Relaxed structures: CdSnMoO6

One point defect at a time was put into CdSnMoO6: O vacancy; Li interstitial; H interstitial. The perfect cell has 27 atoms. Its lattice was held, and the atoms relaxed.

A neutral Li interstitial in CdSnMoO6 (P312), 27-atom cell, spin-polarized, relaxed in PBE (VASP):
{"group": "R32", "cell": {"a": 9.25, "c": 14.555}, "sites": [["Cd", "9e", 0, 0.3323, 0.5], ["Li", "3b", 0, 0, 0.5], ["Mo", "3a", 0, 0, 0], ["Mo", "6c", 0, 0, 0.3163], ["O", "18f", 0.0845, 0.89, 0.5953], ["O", "18f", 0.0888, 0.884, 0.2535], ["O", "18f", 0.0898, 0.8886, 0.9252], ["Sn", "9d", 0, 0.669, 0]]}

A neutral H interstitial in CdSnMoO6 (P312), 27-atom cell, spin-polarized, relaxed in PBE (VASP):
28
Lattice="-2.6701 4.6248 -4.8515 -5.3403 0 4.8515 2.6701 4.6248 4.8515" pbc="T T T"
Sn -2.683 4.676 -2.373
O -1.872 3.046 -1.381
O -4.456 4.775 -1.342
O -1.625 6.057 -1.148
H -1.32 5.602 -0.296
O -0.878 4.932 1.164
O -3.653 6.098 1.237
O -3.36 2.984 1.315
O -0.646 7.678 1.304
O -1.057 1.427 1.359
O -6.284 4.937 1.372
Mo -5.166 6.157 2.281
Mo -2.685 1.585 2.428
Sn -2.567 4.618 2.37
Mo 0.04 6.248 2.366
O -4.396 4.845 3.417
O 0.923 4.879 3.392
O -1.528 6.076 3.445
O -4.637 7.618 3.41
O -4.265 1.391 3.465
O -1.92 2.985 3.498
Cd -5.309 3.015 4.829
Cd 0.052 3.287 4.806
Cd -2.675 7.714 4.785
O -0.884 4.819 6.138
O -3.656 6.128 6.119
O -3.478 2.988 6.178
Sn -2.667 4.621 7.138
